Relaxed structures: Sr2MnCoO6

A uniaxial stress strained Sr2MnCoO6 along [110]. Positive strain is tensile. Indices refer to the conventional cell of the ordered crystal (P4/mmm). On the cubic axes of the simpler crystal in which Mn and Co aren't told apart, [110] is of the type <100>. The atoms and the rest of the lattice relaxed, so that the only stress is the imposed one.

Sr2MnCoO6 (P4/mmm), spin-polarized, unstable to distortion according to a learned potential, relaxed in PBEsol (Quantum ESPRESSO):
{"group": "P4/mmm", "cell": {"a": 5.388, "c": 3.724}, "sites": [["Co", "1c", 0.5, 0.5, 0], ["Mn", "1a", 0, 0, 0], ["O", "1b", 0, 0, 0.5], ["O", "1d", 0.5, 0.5, 0.5], ["O", "4j", 0.2479, 0.2479, 0], ["Sr", "2e", 0, 0.5, 0.5]]}

Sr2MnCoO6 (P4/mmm), -1% uniaxial strain along [110], spin-polarized, relaxed in PBEsol (Quantum ESPRESSO):
{"group": "Cmmm", "cell": {"a": 7.544, "b": 7.639, "c": 3.737}, "sites": [["Co", "2b", 0, 0.5, 0], ["Mn", "2a", 0, 0, 0], ["O", "2c", 0, 0.5, 0.5], ["O", "2d", 0, 0, 0.5], ["O", "4g", 0.2486, 0, 0], ["O", "4i", 0, 0.2475, 0], ["Sr", "4f", 0.25, 0.25, 0.5]]}

Sr2MnCoO6 (P4/mmm), -2% uniaxial strain along [110], spin-polarized, relaxed in PBEsol (Quantum ESPRESSO):
{"group": "Cmmm", "cell": {"a": 7.468, "b": 7.657, "c": 3.75}, "sites": [["Co", "2b", 0, 0.5, 0], ["Mn", "2a", 0, 0, 0], ["O", "2c", 0, 0.5, 0.5], ["O", "2d", 0, 0, 0.5], ["O", "4g", 0.2493, 0, 0], ["O", "4i", 0, 0.2471, 0], ["Sr", "4f", 0.25, 0.25, 0.5]]}

Sr2MnCoO6 (P4/mmm), -3% uniaxial strain along [110], spin-polarized, relaxed in PBEsol (Quantum ESPRESSO):
{"group": "Cmmm", "cell": {"a": 7.391, "b": 7.675, "c": 3.765}, "sites": [["Co", "2b", 0, 0.5, 0], ["Mn", "2a", 0, 0, 0], ["O", "2c", 0, 0.5, 0.5], ["O", "2d", 0, 0, 0.5], ["O", "4g", 0.2499, 0, 0], ["O", "4i", 0, 0.2468, 0], ["Sr", "4f", 0.25, 0.25, 0.5]]}

Sr2MnCoO6 (P4/mmm), -3% uniaxial strain along [110], other dimensions held, spin-polarized, relaxed in PBEsol (Quantum ESPRESSO):
{"group": "Cmmm", "cell": {"a": 7.391, "b": 7.62, "c": 3.724}, "sites": [["Co", "2b", 0, 0.5, 0], ["Mn", "2a", 0, 0, 0], ["O", "2c", 0, 0.5, 0.5], ["O", "2d", 0, 0, 0.5], ["O", "4g", 0.2496, 0, 0], ["O", "4i", 0, 0.2474, 0], ["Sr", "4f", 0.25, 0.25, 0.5]]}
